Relaxed structures: GaSb

One point defect at a time was put into GaSb: Ga vacancy; Ga-on-Sb antisite; Sb interstitial. The perfect cell has 36 atoms. Its lattice was held, and the atoms relaxed.

GaSb (P3m1), relaxed in PBE (VASP):
{"group": "P3m1", "cell": {"a": 4.38, "c": 7.221}, "sites": [["Ga", "1b", "1/3", "2/3", 0.5118], ["Ga", "1c", "2/3", "1/3", 0.0119], ["Sb", "1b", "1/3", "2/3", 0.1381], ["Sb", "1c", "2/3", "1/3", 0.6383]]}

A neutral Ga vacancy in GaSb (P3m1), 36-atom cell, spin-polarized, relaxed in PBE (VASP):
{"group": "R3m", "cell": {"a": 13.139, "c": 21.662}, "sites": [["Ga", "3a", 0, 0, 0.386], ["Ga", "3a", 0, 0, 0.7183], ["Ga", "9b", 0.2104, 0.1052, 0.2174], ["Ga", "9b", 0.2219, 0.4437, 0.2178], ["Ga", "9b", 0.222, 0.444, 0.5543], ["Ga", "18c", 0.0051, 0.3376, 0.7182], ["Sb", "3a", 0, 0, 0.1598], ["Sb", "3a", 0, 0, 0.5102], ["Sb", "3a", 0, 0, 0.8429], ["Sb", "9b", 0.2026, 0.1013, 0.0119], ["Sb", "9b", 0.2218, 0.1109, 0.3429], ["Sb", "9b", 0.222, 0.111, 0.6759], ["Sb", "18c", 0.0024, 0.3344, 0.8435]]}

A neutral Ga-on-Sb antisite in GaSb (P3m1), 36-atom cell, relaxed in PBE (VASP):
{"group": "R3m", "cell": {"a": 13.139, "c": 21.662}, "sites": [["Ga", "3a", 0, 0, 0.0595], ["Ga", "3a", 0, 0, 0.1738], ["Ga", "3a", 0, 0, 0.3853], ["Ga", "3a", 0, 0, 0.7177], ["Ga", "9b", 0.2078, 0.1039, 0.2174], ["Ga", "9b", 0.2218, 0.4436, 0.2176], ["Ga", "9b", 0.2221, 0.4442, 0.5518], ["Ga", "18c", 0.0008, 0.3341, 0.7183], ["Sb", "3a", 0, 0, 0.5098], ["Sb", "3a", 0, 0, 0.8426], ["Sb", "9b", 0.219, 0.1095, 0.0094], ["Sb", "9b", 0.2219, 0.4439, 0.0088], ["Sb", "9b", 0.222, 0.4441, 0.3427], ["Sb", "18c", 0.0032, 0.3352, 0.8431]]}

A neutral Sb interstitial in GaSb (P3m1), 36-atom cell, relaxed in PBE (VASP):
37
Lattice="6.5697 3.793 7.2206 0 7.5861 -7.2206 -6.5697 3.793 7.2206" pbc="T T T"
Sb 0.025 5.025 -2.662
Sb -1.865 8.891 -2.621
Sb 2.336 8.676 -2.478
Ga 0.038 5.079 0.01
Ga -2.174 8.813 0.054
Ga 2.207 8.791 0.234
Sb 0.003 2.449 0.589
Sb -2.161 6.291 0.99
Sb -4.344 10.051 1.008
Sb 2.219 6.245 1.066
Sb -0.006 10.025 1.078
Sb 4.408 10.043 1.076
Ga -1.741 3.477 2.736
Sb 1.396 3.199 3.058
Ga -2.22 6.338 3.685
Ga -4.33 10.014 3.685
Ga 2.276 6.407 3.763
Ga 0.039 10.019 3.777
Ga 4.42 10.181 3.761
Sb -4.317 4.907 4.568
Sb 4.393 4.963 4.617
Sb 0.055 5.201 4.709
Sb -2.159 8.81 4.708
Sb 2.276 8.886 4.702
Sb 0.075 12.505 4.733
Ga -4.246 4.948 7.25
Ga 4.259 4.916 7.303
Ga 0.031 4.964 7.438
Ga -2.147 8.787 7.414
Ga 2.205 8.793 7.395
Ga 0.023 12.559 7.414
Sb -2.156 6.252 8.31
Sb 2.2 6.265 8.342
Sb 0.03 10.046 8.322
Ga -2.062 6.17 11.033
Ga 0.044 10.032 11.025
Ga 2.294 6.061 11.087
